Relaxed structures: PdTe

In PdTe, one Pd atom in 16 was replaced by Li, Mg or W. All runs used one cell of 32 atoms, in which the atoms and the lattice relaxed.

PdTe (P63/mmc), relaxed in vdW-DF3-opt1 (Quantum ESPRESSO):
{"group": "P6_3/mmc", "cell": {"a": 4.196, "c": 5.673}, "sites": [["Pd", "2a", 0, 0, 0], ["Te", "2d", "1/3", "2/3", 0.75]]}

Li substituting for Pd in PdTe (P63/mmc), 1 in 16, relaxed in r2SCAN (our DFT code):
{"group": "P-3m1", "cell": {"a": 8.373, "c": 11.476}, "sites": [["Li", "1a", 0, 0, 0], ["Pd", "1b", 0, 0, 0.5], ["Pd", "2c", 0, 0, 0.2429], ["Pd", "3e", 0, 0.5, 0], ["Pd", "3f", 0, 0.5, 0.5], ["Pd", "6i", 0.0027, 0.5013, 0.2512], ["Te", "2d", "1/3", "2/3", 0.3871], ["Te", "2d", "1/3", "2/3", 0.8771], ["Te", "6i", 0.1661, 0.3322, 0.6288], ["Te", "6i", 0.1698, 0.3395, 0.1288]]}

Li substituting for Pd in PdTe (P63/mmc), 1 in 16, relaxed in PBEsol (our DFT code):
{"group": "P-3m1", "cell": {"a": 8.325, "c": 11.214}, "sites": [["Li", "1a", 0, 0, 0], ["Pd", "1b", 0, 0, 0.5], ["Pd", "2c", 0, 0, 0.2423], ["Pd", "3e", 0, 0.5, 0], ["Pd", "3f", 0, 0.5, 0.5], ["Pd", "6i", 0.0032, 0.5016, 0.2509], ["Te", "2d", "1/3", "2/3", 0.3847], ["Te", "2d", "1/3", "2/3", 0.8753], ["Te", "6i", 0.166, 0.3321, 0.628], ["Te", "6i", 0.1694, 0.3388, 0.128]]}

Li substituting for Pd in PdTe (P63/mmc), 1 in 16, relaxed in vdW-DF3-opt1 (Quantum ESPRESSO):
{"group": "P-3m1", "cell": {"a": 8.399, "c": 11.33}, "sites": [["Li", "1a", 0, 0, 0], ["Pd", "1b", 0, 0, 0.5], ["Pd", "2c", 0, 0, 0.2422], ["Pd", "3e", 0, 0.5, 0], ["Pd", "3f", 0, 0.5, 0.5], ["Pd", "6i", 0.0032, 0.5016, 0.2509], ["Te", "2d", "1/3", "2/3", 0.3845], ["Te", "2d", "1/3", "2/3", 0.8752], ["Te", "6i", 0.1659, 0.3319, 0.6281], ["Te", "6i", 0.1691, 0.3381, 0.1272]]}

Li substituting for Pd in PdTe (P63/mmc), 1 in 16, relaxed in HSE06 (our DFT code):
{"group": "P-3m1", "cell": {"a": 8.336, "c": 11.377}, "sites": [["Li", "1a", 0, 0, 0], ["Pd", "1b", 0, 0, 0.5], ["Pd", "2c", 0, 0, 0.2424], ["Pd", "3e", 0, 0.5, 0], ["Pd", "3f", 0, 0.5, 0.5], ["Pd", "6i", 0.0031, 0.5015, 0.251], ["Te", "2d", "1/3", "2/3", 0.3906], ["Te", "2d", "1/3", "2/3", 0.8788], ["Te", "6i", 0.1662, 0.3324, 0.6303], ["Te", "6i", 0.1702, 0.3404, 0.1291]]}

Mg substituting for Pd in PdTe (P63/mmc), 1 in 16, relaxed in r2SCAN (our DFT code):
{"group": "P-3m1", "cell": {"a": 8.41, "c": 11.482}, "sites": [["Mg", "1a", 0, 0, 0], ["Pd", "1b", 0, 0, 0.5], ["Pd", "2c", 0, 0, 0.2439], ["Pd", "3e", 0, 0.5, 0], ["Pd", "3f", 0, 0.5, 0.5], ["Pd", "6i", 0.0037, 0.5019, 0.7482], ["Te", "2d", "1/3", "2/3", 0.3894], ["Te", "2d", "1/3", "2/3", 0.8774], ["Te", "6i", 0.1662, 0.3323, 0.6276], ["Te", "6i", 0.1721, 0.3442, 0.1305]]}

Mg substituting for Pd in PdTe (P63/mmc), 1 in 16, relaxed in PBEsol (our DFT code):
{"group": "P-3m1", "cell": {"a": 8.366, "c": 11.221}, "sites": [["Mg", "1a", 0, 0, 0], ["Pd", "1b", 0, 0, 0.5], ["Pd", "2c", 0, 0, 0.2435], ["Pd", "3e", 0, 0.5, 0], ["Pd", "3f", 0, 0.5, 0.5], ["Pd", "6i", 0.0024, 0.5012, 0.7483], ["Te", "2d", "1/3", "2/3", 0.3874], ["Te", "2d", "1/3", "2/3", 0.8767], ["Te", "6i", 0.1661, 0.3322, 0.627], ["Te", "6i", 0.1724, 0.3449, 0.131]]}

Mg substituting for Pd in PdTe (P63/mmc), 1 in 16, relaxed in vdW-DF3-opt1 (Quantum ESPRESSO):
{"group": "P-3m1", "cell": {"a": 8.439, "c": 11.333}, "sites": [["Mg", "1a", 0, 0, 0], ["Pd", "1b", 0, 0, 0.5], ["Pd", "2c", 0, 0, 0.243], ["Pd", "3e", 0, 0.5, 0], ["Pd", "3f", 0, 0.5, 0.5], ["Pd", "6i", 0.0021, 0.501, 0.7482], ["Te", "2d", "1/3", "2/3", 0.3865], ["Te", "2d", "1/3", "2/3", 0.876], ["Te", "6i", 0.166, 0.3319, 0.627], ["Te", "6i", 0.172, 0.344, 0.1299]]}

Mg substituting for Pd in PdTe (P63/mmc), 1 in 16, relaxed in HSE06 (our DFT code):
{"group": "P-3m1", "cell": {"a": 8.375, "c": 11.391}, "sites": [["Mg", "1a", 0, 0, 0], ["Pd", "1b", 0, 0, 0.5], ["Pd", "2c", 0, 0, 0.2434], ["Pd", "3e", 0, 0.5, 0], ["Pd", "3f", 0, 0.5, 0.5], ["Pd", "6i", 0.0043, 0.5021, 0.7483], ["Te", "2d", "1/3", "2/3", 0.3931], ["Te", "2d", "1/3", "2/3", 0.8801], ["Te", "6i", 0.1663, 0.3326, 0.6288], ["Te", "6i", 0.1727, 0.3454, 0.1316]]}

W substituting for Pd in PdTe (P63/mmc), 1 in 16, relaxed in r2SCAN (our DFT code):
{"group": "P-3m1", "cell": {"a": 8.374, "c": 11.485}, "sites": [["Pd", "1b", 0, 0, 0.5], ["Pd", "2c", 0, 0, 0.2525], ["Pd", "3e", 0, 0.5, 0], ["Pd", "3f", 0, 0.5, 0.5], ["Pd", "6i", 0.0108, 0.5054, 0.7518], ["Te", "2d", "1/3", "2/3", 0.3772], ["Te", "2d", "1/3", "2/3", 0.882], ["Te", "6i", 0.1629, 0.3259, 0.1246], ["Te", "6i", 0.1678, 0.3356, 0.6224], ["W", "1a", 0, 0, 0]]}

W substituting for Pd in PdTe (P63/mmc), 1 in 16, relaxed in PBEsol (our DFT code):
{"group": "P-3m1", "cell": {"a": 8.333, "c": 11.218}, "sites": [["Pd", "1b", 0, 0, 0.5], ["Pd", "2c", 0, 0, 0.2519], ["Pd", "3e", 0, 0.5, 0], ["Pd", "3f", 0, 0.5, 0.5], ["Pd", "6i", 0.0074, 0.5037, 0.7516], ["Te", "2d", "1/3", "2/3", 0.3773], ["Te", "2d", "1/3", "2/3", 0.8802], ["Te", "6i", 0.1641, 0.3282, 0.1247], ["Te", "6i", 0.1675, 0.335, 0.6225], ["W", "1a", 0, 0, 0]]}

W substituting for Pd in PdTe (P63/mmc), 1 in 16, relaxed in vdW-DF3-opt1 (Quantum ESPRESSO):
{"group": "P-3m1", "cell": {"a": 8.409, "c": 11.331}, "sites": [["Pd", "1b", 0, 0, 0.5], ["Pd", "2c", 0, 0, 0.2516], ["Pd", "3e", 0, 0.5, 0], ["Pd", "3f", 0, 0.5, 0.5], ["Pd", "6i", 0.0071, 0.5036, 0.7516], ["Te", "2d", "1/3", "2/3", 0.3768], ["Te", "2d", "1/3", "2/3", 0.8801], ["Te", "6i", 0.1639, 0.3279, 0.1244], ["Te", "6i", 0.1675, 0.3349, 0.6225], ["W", "1a", 0, 0, 0]]}

W substituting for Pd in PdTe (P63/mmc), 1 in 16, relaxed in HSE06 (our DFT code):
{"group": "P-3m1", "cell": {"a": 8.324, "c": 11.422}, "sites": [["Pd", "1b", 0, 0, 0.5], ["Pd", "2c", 0, 0, 0.2535], ["Pd", "3e", 0, 0.5, 0], ["Pd", "3f", 0, 0.5, 0.5], ["Pd", "6i", 0.0141, 0.5071, 0.7521], ["Te", "2d", "1/3", "2/3", 0.3805], ["Te", "2d", "1/3", "2/3", 0.8852], ["Te", "6i", 0.1624, 0.3249, 0.1257], ["Te", "6i", 0.1679, 0.3358, 0.6222], ["W", "1a", 0, 0, 0]]}
